Y2Al3BN6 (Cm)

This crystal was modelled from Ga2Al3BN6 (Cm; itself made from AlN by substitution) by replacing Ga by Y.

The geometry is from PBE (420 eV cutoff) under symmetry constraints. Single-point runs followed with the hybrid PBE0. Values from the machine-learned potential PET-MAD-S 1.6 follow a separate relaxation.

Computing times, on virtual CPUs of a shared Intel Xeon (Granite Rapids) server
Method | k-points | One run
PBE | 9×9×4 | 2.8 min on 1 CPU
r2SCAN | 9×9×4 | 2.5 min on 1 CPU
PBE0 | 5×5×2 | 9.1 min on 1 CPU
PET-MAD-S 1.6 | n/a | under 1 s on 1 CPU
One run is the wall time to compute the 12-atom cell from scratch, at fixed geometry with those k-points, plus any analysis of its bands, orbitals and charges, which differs between methods.

An atom moved by 0.8 Å as the cell relaxed, so its bonds may not be those that it was built with. The cell's proportions changed by 25% as it relaxed. A machine-learned potential finds that this structure, once disturbed, distorts and gains at least 80 meV per atom.

The crystal is monoclinic (Cm). Its primitive cell in POSCAR format:
Y2Al3BN6
1.0
6.1028 -1.5861 0.6287
6.1028 1.5861 0.6287
-1.1567 0 7.5919
B N Al Y
1 6 3 2
Direct
0.6128 0.6128 0.1559
0.7296 0.7296 0.6319
0.996 0.996 0.6028
0.0693 0.0693 0.2179
0.3655 0.3655 0.2978
0.391 0.391 0.8802
0.7071 0.7071 0.058
0.9441 0.9441 0.3592
0.3012 0.3012 0.0673
0.8647 0.8647 0.751
0.5698 0.5698 0.7711
0.2088 0.2088 0.4469

Method | Band gap (eV) | Formation energy (eV/atom) | Volume per atom (Å³) | Harmonic-mean electron mass (m_e)
PBE | 2.17 | −1.054 | 12.44 | 0.469
PBE0 | 4.00 | n/a | n/a | n/a
PET-MAD-S 1.6 | n/a | −1.302 | 12.23 | n/a

In PBE the gap is indirect; the valence edge is mainly N p.

At 0 K, PET-MAD-S 1.6 finds it unstable, with imaginary vibration at the zone centre (down to 477i cm⁻¹).